Trigonal TiPt2S5Se from first principles

The starting structure is that of PtS2 (P-3m1), with 1/3 of the Pt replaced by Ti and 1/6 of the S replaced by Se in one ordered arrangement.

How was it computed?
r2SCAN+D3(BJ): meta-GGA DFT (our DFT code), gave the structure
rVV10: plane-wave DFT (our DFT code), relaxed for itself

Computing times, on virtual CPUs of a shared AMD EPYC server
Method | k-points | One run
r2SCAN+D3(BJ) (our DFT code) | 10×10×2 | 67 s on 1 CPU
r2SCAN+D3(BJ) (VASP) | 10×10×2 | not given
rVV10 (our DFT code) | 10×10×2 | 40 s on 1 CPU
r2SCAN-L (VASP) | 10×10×2 | not given
r2SCAN+D3(BJ)-ATM (our DFT code) | 10×10×2 | 33 s on 1 CPU
HSE06+D3(BJ) (VASP) | 4×4×1 | not given
One run is the wall time to compute the 9-atom cell from scratch, at fixed geometry with those k-points, plus any analysis of its bands, orbitals and charges, which differs between methods. Semilocal runs correct the energies, forces and stresses of HSE06+D3(BJ) (VASP) for a coarse k-mesh, and a single run's time leaves them out.

The formation energy's elemental references include the S8 molecule. The density of states is a broadened average over interpolated bands, and can be 20% or more from the value at the Fermi level itself.

Where are the atoms?
The crystal is trigonal (P3m1). Its primitive cell in JSON:
{"lattice_angstrom": [[3.5252, 0.0, 0.0], [-1.7626, 3.0529, 0.0], [0.0, 0.0, 16.2414]], "species": ["S", "S", "S", "S", "S", "Ti", "Se", "Pt", "Pt"], "fractional": [[0.6667, 0.3333, 0.067], [0.0, 0.0, 0.5964], [0.6667, 0.3333, 0.4225], [0.0, 0.0, 0.9145], [0.6667, 0.3333, 0.7488], [0.3333, 0.6667, 0.3419], [0.0, 0.0, 0.2455], [0.3333, 0.6667, 0.9905], [0.3333, 0.6667, 0.6728]]}

Ti has 3 S at 2.42 and 3 Se at 2.57 Å; Pt has 6 S at 2.38 Å.

What does the calculation predict?
Property | Method and value
Formation energy (eV/atom) | r2SCAN+D3(BJ) gives −0.829, rVV10 gives −0.732
Bulk modulus (GPa) | rVV10 gives 47
Density of states within 0.4 eV of E_F (states/eV per atom) | rVV10 gives 0.21
Shear modulus (GPa) | rVV10 gives 29

What is known of its stability?
At 0 K, rVV10 finds no imaginary vibration at the zone centre.